Relaxed structures: Ba2PdPH

Films of Ba2PdPH with (010) faces were cut to different thicknesses. Each has the bulk's composition, and bare surfaces. Indices refer to the conventional cell of the ordered crystal (P21/m). The in-plane lattice was held at the bulk's, and all atoms relaxed.

Ba2PdPH (P21/m), relaxed in PBEsol (GPAW):
{"group": "P2_1/m", "cell": {"a": 6.849, "b": 4.404, "c": 8.656, "beta": 108.07}, "sites": [["Ba", "2e", 0.2257, 0.75, 0.4193], ["Ba", "2e", 0.2464, 0.75, 0.9484], ["H", "2e", 0.1684, 0.25, 0.1617], ["P", "2e", 0.3706, 0.25, 0.7118], ["Pd", "2e", 0.4359, 0.25, 0.2379]]}

The (010) surface of Ba2PdPH (P21/m), 4.4 Å film, relaxed in HSE06 (VASP):
10
Lattice="8.7182 -0.0085 0 -2.1377 6.5762 0 0 0 15.1977" pbc="T T F"
H 5.515 5.725 6.143
Ba 7.77 1.851 6.239
Ba 3.113 1.255 6.631
Pd 5.476 4.191 6.831
P 1.079 4.394 7.002
P 5.502 2.174 8.196
Pd 1.105 2.377 8.367
Ba 3.467 5.313 8.567
Ba -1.19 4.717 8.959
H 1.066 0.843 9.055

The (010) surface of Ba2PdPH (P21/m), 4.4 Å film, relaxed in PBEsol (GPAW):
10
Lattice="8.6572 -0.0055 0 -2.1206 6.5099 0 0 0 15.1977" pbc="T T F"
Ba 7.727 1.768 6.252
H 5.389 5.573 6.258
Ba 3.144 1.229 6.564
Pd 5.411 4.041 6.948
P 1.036 4.47 6.953
P 5.501 2.035 8.245
Pd 1.126 2.464 8.249
Ba 3.392 5.275 8.634
H 1.148 0.932 8.939
Ba -1.191 4.737 8.946

The (010) surface of Ba2PdPH (P21/m), 4.4 Å film, relaxed in r2SCAN (VASP):
10
Lattice="8.7645 0.0003 0 -2.1425 6.5306 0 0 0 15.1977" pbc="T T F"
H 5.544 5.63 6.145
Ba 7.808 1.814 6.242
Ba 3.147 1.252 6.586
Pd 5.506 4.138 6.905
P 1.086 4.421 6.97
P 5.536 2.11 8.228
Pd 1.116 2.393 8.293
Ba 3.475 5.279 8.612
Ba -1.186 4.717 8.956
H 1.078 0.901 9.053

The (010) surface of Ba2PdPH (P21/m), 6.6 Å film, relaxed in HSE06 (VASP):
15
Lattice="8.7182 -0.0085 0 -2.1377 6.5762 0 0 0 17.3955" pbc="T T F"
Ba 3.237 1.85 6.341
H 5.543 5.293 6.33
Ba 7.773 1.729 6.427
P 1.164 4 6.566
Pd 5.494 3.84 7.191
H 0.636 0.957 8.698
P 5.443 1.947 8.698
Pd 1.146 2.544 8.698
Ba -0.851 5.092 8.698
Ba 3.161 5.274 8.698
Pd 5.494 3.84 10.204
P 1.164 4 10.83
Ba 7.773 1.729 10.968
Ba 3.237 1.85 11.054
H 5.543 5.293 11.065

The (010) surface of Ba2PdPH (P21/m), 6.6 Å film, relaxed in PBEsol (GPAW):
15
Lattice="8.6572 -0.0055 0 -2.1206 6.5099 0 0 0 17.3955" pbc="T T F"
H 5.558 5.212 6.323
Ba 7.694 1.726 6.419
Ba 3.23 1.793 6.357
P 1.171 3.958 6.599
Pd 5.477 3.797 7.219
H 0.481 1.004 8.698
P 5.389 1.91 8.698
Pd 1.128 2.542 8.698
Ba -0.843 5.112 8.698
Ba 3.169 5.227 8.698
Pd 5.477 3.797 10.176
P 1.171 3.958 10.796
Ba 7.694 1.726 10.977
Ba 3.23 1.793 11.039
H 5.558 5.212 11.073

The (010) surface of Ba2PdPH (P21/m), 6.6 Å film, relaxed in r2SCAN (VASP):
15
Lattice="8.7645 0.0003 0 -2.1425 6.5306 0 0 0 17.3955" pbc="T T F"
Ba 3.257 1.806 6.333
H 5.624 5.233 6.292
Ba 7.8 1.753 6.395
P 1.19 3.996 6.57
Pd 5.544 3.814 7.191
H 0.525 0.983 8.698
P 5.452 1.93 8.698
Pd 1.135 2.529 8.698
Ba -0.858 5.092 8.698
Ba 3.217 5.231 8.698
Pd 5.544 3.814 10.204
P 1.19 3.996 10.826
Ba 7.8 1.753 11
Ba 3.257 1.806 11.062
H 5.624 5.233 11.104

The (010) surface of Ba2PdPH (P21/m), 8.8 Å film, relaxed in PBEsol (GPAW):
20
Lattice="8.6572 -0.0055 0 -2.1206 6.5099 0 0 0 19.5932" pbc="T T F"
H 5.452 5.16 5.89
Ba 7.59 1.518 6.239
Ba 3.257 1.572 6.22
P 1.113 3.711 6.646
Pd 5.417 3.786 6.835
P 5.408 1.979 8.444
Pd 1.121 2.052 8.387
Ba -1.04 4.855 8.7
Ba 3.235 4.973 8.667
H 1.119 0.82 9.507
H 5.417 5.684 10.086
Ba 3.302 1.532 10.927
Ba 7.576 1.649 10.893
P 1.128 4.526 11.15
Pd 5.415 4.453 11.207
Pd 1.119 2.718 12.759
P 5.424 2.793 12.947
Ba 3.28 4.933 13.373
Ba -1.053 4.986 13.355
H 1.084 1.344 13.703
